Crystal record: Ca4In4AsP3 (Pm)

Ca4In4AsP3 was derived from BaInP (Pnma) by replacing 25% of the P by As in an ordered pattern, then replacing Ba by Ca.

Structure relaxed by r2SCAN in the program VASP. Relaxed separately: PBEsol (GPAW) and the machine-learned potential PET-OMAD-S.

Computing times, on virtual CPUs of a shared Intel Xeon server
Method | k-points | One run
r2SCAN (VASP) | 4×7×4 | not given
r2SCAN (GPAW) | 4×7×4 | 12 min on 8 CPUs
PBEsol (GPAW) | 4×7×4 | 5.3 min on 6 CPUs
HSE06 (VASP) | 3×4×2 | not given
PET-OMAD-S | n/a | under 1 s on 1 CPU
One run is the wall time to compute the 12-atom cell from scratch, at fixed geometry with those k-points, plus any analysis of its bands, orbitals and charges, which differs between methods.

The formation energy's elemental references include orthorhombic P. The density of states is a broadened average over interpolated bands, and can be 20% or more from the value at the Fermi level itself.

data_Ca4In4AsP3
_symmetry_space_group_name_H-M 'Pm'
_symmetry_Int_Tables_number 6
_cell_length_a 7.238
_cell_length_b 4.606
_cell_length_c 9.321
_cell_angle_alpha 90
_cell_angle_beta 90.46
_cell_angle_gamma 90
loop_
_atom_site_label
_atom_site_fract_x
_atom_site_fract_y
_atom_site_fract_z
As1 0.6361 0.5 0.6655
P1 0.3642 0 0.3313
P2 0.8635 0 0.1682
P3 0.1354 0.5 0.8339
In1 0.9903 0.5 0.5812
In2 0.0206 0 0.4161
In3 0.5173 0 0.0838
In4 0.4784 0.5 0.9212
Ca1 0.6303 0.5 0.3387
Ca2 0.3633 0 0.6563
Ca3 0.8699 0 0.846
Ca4 0.1308 0.5 0.1578

At 0 K, PET-OMAD-S finds no imaginary vibration in a supercell of 48 atoms.

Property | Method and value
Formation energy (eV/atom) | r2SCAN gives −0.819, PBEsol gives −0.682, PET-OMAD-S gives −0.694
Volume per atom (Å³) | r2SCAN gives 25.90, PBEsol gives 25.04, PET-OMAD-S gives 25.01
Bulk modulus (GPa) | PET-OMAD-S gives 47
Density of states within 0.4 eV of E_F (states/eV per atom) | r2SCAN gives 0.22, PBEsol gives 0.26

It has no band gap in r2SCAN. r2SCAN-L in the program VASP has no result, as it failed a test of convergence.